Hexagonal Sc2GeO from first principles

This crystal was built from Sc2GeN (P63/mmc) by replacing N by O.

How was it computed?
Our DFT code relaxed the cell in PBEsol, with our DFT code's soft PAW datasets, plane waves to 420 eV, Gaussian smearing of 0.1 eV. A copy was also relaxed with the hybrid HSE06 (our DFT code).

Computing times, on virtual CPUs of a shared AMD EPYC server
Method | k-points | One run
PBEsol (our DFT code) | 13×13×3 | 22 s on 1 CPU
r2SCAN (our DFT code) | 13×13×3 | 42 s on 1 CPU
MS-PBEl (VASP) | 13×13×3 | not given
HSE06 (our DFT code) | 11×11×3 | 37 s on 6 CPUs
One run is the wall time to compute the 8-atom cell from scratch, at fixed geometry with those k-points, plus any analysis of its bands, orbitals and charges, which differs between methods.

The resistivity is only the part that phonons cause in a perfect, ordered crystal, by the Boltzmann equation with harmonic phonons and no thermal expansion. In tests, half of 74 compounds measured 1.1 to 2 times r2SCAN's value, or 1.2 to 2.1 times PBEsol's, in part from their defects. A quarter measured more, carbides often several times as much, and a few about a third less than was computed. Oxides are less sure: in IrO₂, both functionals give only about a quarter of a clean crystal's value. The mean over directions is the inverse of the mean conductivity, and is near a polycrystal's value. HSE06 tends to make a metal's bands too wide and its moments too large, so a GGA is often nearer to measurement.

Where are the atoms?
The crystal is hexagonal (P63/mmc). Its primitive cell in fractional coordinates:
a, b, c = 3.176, 3.176, 13.392 Å; α, β, γ = 90°, 90°, 120°
O 0 0 0
O 0 0 0.5
Sc 0.3333 0.6667 0.5925
Sc 0.6667 0.3333 0.4075
Sc 0.6667 0.3333 0.0925
Sc 0.3333 0.6667 0.9075
Ge 0.3333 0.6667 0.25
Ge 0.6667 0.3333 0.75

What does the calculation predict?
Formation energy (eV/atom): PBEsol gives −1.891, HSE06 gives −1.806
Volume per atom (Å³): PBEsol gives 14.63, HSE06 gives 14.91
Resistivity from phonons at 300 K (mean over directions), in μΩ cm: PBEsol gives 35.0
Bulk modulus (GPa): PBEsol gives 128, HSE06 gives 128

It has no band gap in PBEsol, and the states at the Fermi level are mainly Sc d. It has none in HSE06 either.

What is known of its stability?
At 0 K, PBEsol finds no imaginary vibration in a supercell of 400 atoms.